Relaxed structures: HfMoS3Te

Biaxial strain was applied to HfMoS3Te in the (0001) plane. Positive strain is tensile. Indices refer to the conventional cell of the ordered crystal (P3m1). The atoms and the rest of the lattice relaxed, so that the only stress is the imposed one.

HfMoS3Te (P3m1), relaxed in optPBE-vdW (VASP):
{"group": "P3m1", "cell": {"a": 3.477, "c": 12.914}, "sites": [["Hf", "1a", 0, 0, 0.258], ["Mo", "1c", "2/3", "1/3", 0.7307], ["S", "1a", 0, 0, 0.62], ["S", "1c", "2/3", "1/3", 0.134], ["S", "1c", "2/3", "1/3", 0.38], ["Te", "1a", 0, 0, 0.8773]]}

HfMoS3Te (P3m1), relaxed in LDA (GPAW):
{"group": "P3m1", "cell": {"a": 3.381, "c": 12.173}, "sites": [["Hf", "1a", 0, 0, 0.2577], ["Mo", "1c", "2/3", "1/3", 0.7304], ["S", "1a", 0, 0, 0.6152], ["S", "1c", "2/3", "1/3", 0.1271], ["S", "1c", "2/3", "1/3", 0.3858], ["Te", "1a", 0, 0, 0.8838]]}

HfMoS3Te (P3m1), relaxed in rev-vdW-DF2 (CP2K):
{"group": "P3m1", "cell": {"a": 3.445, "c": 12.463}, "sites": [["Hf", "1a", 0, 0, 0.2592], ["Mo", "1c", "2/3", "1/3", 0.7283], ["S", "1a", 0, 0, 0.6143], ["S", "1c", "2/3", "1/3", 0.1313], ["S", "1c", "2/3", "1/3", 0.3846], ["Te", "1a", 0, 0, 0.8822]]}

HfMoS3Te (P3m1), -0.8% biaxial strain in the (0001) plane, relaxed in r2SCAN+rVV10 (our DFT code):
{"group": "P3m1", "cell": {"a": 3.418, "c": 12.718}, "sites": [["Hf", "1a", 0, 0, 0.2582], ["Mo", "1c", "2/3", "1/3", 0.7307], ["S", "1a", 0, 0, 0.6184], ["S", "1c", "2/3", "1/3", 0.1328], ["S", "1c", "2/3", "1/3", 0.3817], ["Te", "1a", 0, 0, 0.8782]]}

HfMoS3Te (P3m1), -0.8% biaxial strain in the (0001) plane, relaxed in rVV10 (our DFT code):
{"group": "P3m1", "cell": {"a": 3.463, "c": 12.69}, "sites": [["Hf", "1a", 0, 0, 0.2586], ["Mo", "1c", "2/3", "1/3", 0.7297], ["S", "1a", 0, 0, 0.6162], ["S", "1c", "2/3", "1/3", 0.1313], ["S", "1c", "2/3", "1/3", 0.3835], ["Te", "1a", 0, 0, 0.8807]]}

HfMoS3Te (P3m1), -0.8% biaxial strain in the (0001) plane, relaxed in optPBE-vdW (VASP):
{"group": "P3m1", "cell": {"a": 3.449, "c": 12.958}, "sites": [["Hf", "1a", 0, 0, 0.2579], ["Mo", "1c", "2/3", "1/3", 0.7308], ["S", "1a", 0, 0, 0.6197], ["S", "1c", "2/3", "1/3", 0.1338], ["S", "1c", "2/3", "1/3", 0.3801], ["Te", "1a", 0, 0, 0.8777]]}

HfMoS3Te (P3m1), -0.8% biaxial strain in the (0001) plane, relaxed in LDA (GPAW):
{"group": "P3m1", "cell": {"a": 3.354, "c": 12.219}, "sites": [["Hf", "1a", 0, 0, 0.2577], ["Mo", "1c", "2/3", "1/3", 0.7304], ["S", "1a", 0, 0, 0.6148], ["S", "1c", "2/3", "1/3", 0.127], ["S", "1c", "2/3", "1/3", 0.3861], ["Te", "1a", 0, 0, 0.8841]]}

HfMoS3Te (P3m1), +0.8% biaxial strain in the (0001) plane, relaxed in r2SCAN+rVV10 (our DFT code):
{"group": "P3m1", "cell": {"a": 3.473, "c": 12.63}, "sites": [["Hf", "1a", 0, 0, 0.2583], ["Mo", "1c", "2/3", "1/3", 0.7306], ["S", "1a", 0, 0, 0.619], ["S", "1c", "2/3", "1/3", 0.1331], ["S", "1c", "2/3", "1/3", 0.3814], ["Te", "1a", 0, 0, 0.8775]]}

HfMoS3Te (P3m1), +0.8% biaxial strain in the (0001) plane, relaxed in rVV10 (our DFT code):
{"group": "P3m1", "cell": {"a": 3.519, "c": 12.595}, "sites": [["Hf", "1a", 0, 0, 0.2587], ["Mo", "1c", "2/3", "1/3", 0.7296], ["S", "1a", 0, 0, 0.6168], ["S", "1c", "2/3", "1/3", 0.1315], ["S", "1c", "2/3", "1/3", 0.3833], ["Te", "1a", 0, 0, 0.8801]]}

HfMoS3Te (P3m1), +0.8% biaxial strain in the (0001) plane, relaxed in optPBE-vdW (VASP):
{"group": "P3m1", "cell": {"a": 3.505, "c": 12.867}, "sites": [["Hf", "1a", 0, 0, 0.2581], ["Mo", "1c", "2/3", "1/3", 0.7307], ["S", "1a", 0, 0, 0.6202], ["S", "1c", "2/3", "1/3", 0.1342], ["S", "1c", "2/3", "1/3", 0.3799], ["Te", "1a", 0, 0, 0.877]]}

HfMoS3Te (P3m1), +0.8% biaxial strain in the (0001) plane, relaxed in LDA (GPAW):
{"group": "P3m1", "cell": {"a": 3.408, "c": 12.129}, "sites": [["Hf", "1a", 0, 0, 0.2578], ["Mo", "1c", "2/3", "1/3", 0.7303], ["S", "1a", 0, 0, 0.6155], ["S", "1c", "2/3", "1/3", 0.1273], ["S", "1c", "2/3", "1/3", 0.3856], ["Te", "1a", 0, 0, 0.8835]]}

HfMoS3Te (P3m1), +1.6% biaxial strain in the (0001) plane, relaxed in r2SCAN+rVV10 (our DFT code):
{"group": "P3m1", "cell": {"a": 3.5, "c": 12.586}, "sites": [["Hf", "1a", 0, 0, 0.2584], ["Mo", "1c", "2/3", "1/3", 0.7305], ["S", "1a", 0, 0, 0.6192], ["S", "1c", "2/3", "1/3", 0.1332], ["S", "1c", "2/3", "1/3", 0.3813], ["Te", "1a", 0, 0, 0.8773]]}

HfMoS3Te (P3m1), +1.6% biaxial strain in the (0001) plane, relaxed in rVV10 (our DFT code):
{"group": "P3m1", "cell": {"a": 3.547, "c": 12.547}, "sites": [["Hf", "1a", 0, 0, 0.2588], ["Mo", "1c", "2/3", "1/3", 0.7295], ["S", "1a", 0, 0, 0.617], ["S", "1c", "2/3", "1/3", 0.1316], ["S", "1c", "2/3", "1/3", 0.3832], ["Te", "1a", 0, 0, 0.8799]]}

HfMoS3Te (P3m1), +1.6% biaxial strain in the (0001) plane, relaxed in optPBE-vdW (VASP):
{"group": "P3m1", "cell": {"a": 3.533, "c": 12.822}, "sites": [["Hf", "1a", 0, 0, 0.2581], ["Mo", "1c", "2/3", "1/3", 0.7306], ["S", "1a", 0, 0, 0.6204], ["S", "1c", "2/3", "1/3", 0.1343], ["S", "1c", "2/3", "1/3", 0.3798], ["Te", "1a", 0, 0, 0.8768]]}

HfMoS3Te (P3m1), +1.6% biaxial strain in the (0001) plane, relaxed in LDA (GPAW):
{"group": "P3m1", "cell": {"a": 3.435, "c": 12.081}, "sites": [["Hf", "1a", 0, 0, 0.258], ["Mo", "1c", "2/3", "1/3", 0.7302], ["S", "1a", 0, 0, 0.6157], ["S", "1c", "2/3", "1/3", 0.1275], ["S", "1c", "2/3", "1/3", 0.3855], ["Te", "1a", 0, 0, 0.8832]]}

HfMoS3Te (P3m1), +1.6% biaxial strain in the (0001) plane, relaxed in rev-vdW-DF2 (CP2K):
{"group": "P3m1", "cell": {"a": 3.5, "c": 12.371}, "sites": [["Hf", "1a", 0, 0, 0.2594], ["Mo", "1c", "2/3", "1/3", 0.7282], ["S", "1a", 0, 0, 0.6148], ["S", "1c", "2/3", "1/3", 0.1314], ["S", "1c", "2/3", "1/3", 0.3845], ["Te", "1a", 0, 0, 0.8817]]}

HfMoS3Te (P3m1), +1.6% biaxial strain in the (0001) plane, other dimensions held, relaxed in r2SCAN+rVV10 (our DFT code):
{"group": "P3m1", "cell": {"a": 3.5, "c": 12.673}, "sites": [["Hf", "1a", 0, 0, 0.2583], ["Mo", "1c", "2/3", "1/3", 0.7307], ["S", "1a", 0, 0, 0.6201], ["S", "1c", "2/3", "1/3", 0.1339], ["S", "1c", "2/3", "1/3", 0.3805], ["Te", "1a", 0, 0, 0.8765]]}

HfMoS3Te (P3m1), +1.6% biaxial strain in the (0001) plane, other dimensions held, relaxed in rVV10 (our DFT code):
{"group": "P3m1", "cell": {"a": 3.547, "c": 12.643}, "sites": [["Hf", "1a", 0, 0, 0.2586], ["Mo", "1c", "2/3", "1/3", 0.7297], ["S", "1a", 0, 0, 0.6179], ["S", "1c", "2/3", "1/3", 0.1324], ["S", "1c", "2/3", "1/3", 0.3823], ["Te", "1a", 0, 0, 0.8791]]}

HfMoS3Te (P3m1), +1.6% biaxial strain in the (0001) plane, other dimensions held, relaxed in optPBE-vdW (VASP):
{"group": "P3m1", "cell": {"a": 3.533, "c": 12.913}, "sites": [["Hf", "1a", 0, 0, 0.2579], ["Mo", "1c", "2/3", "1/3", 0.7309], ["S", "1a", 0, 0, 0.6214], ["S", "1c", "2/3", "1/3", 0.1349], ["S", "1c", "2/3", "1/3", 0.3789], ["Te", "1a", 0, 0, 0.876]]}

HfMoS3Te (P3m1), +1.6% biaxial strain in the (0001) plane, other dimensions held, relaxed in LDA (GPAW):
{"group": "P3m1", "cell": {"a": 3.435, "c": 12.179}, "sites": [["Hf", "1a", 0, 0, 0.2577], ["Mo", "1c", "2/3", "1/3", 0.7305], ["S", "1a", 0, 0, 0.6168], ["S", "1c", "2/3", "1/3", 0.1283], ["S", "1c", "2/3", "1/3", 0.3844], ["Te", "1a", 0, 0, 0.8823]]}
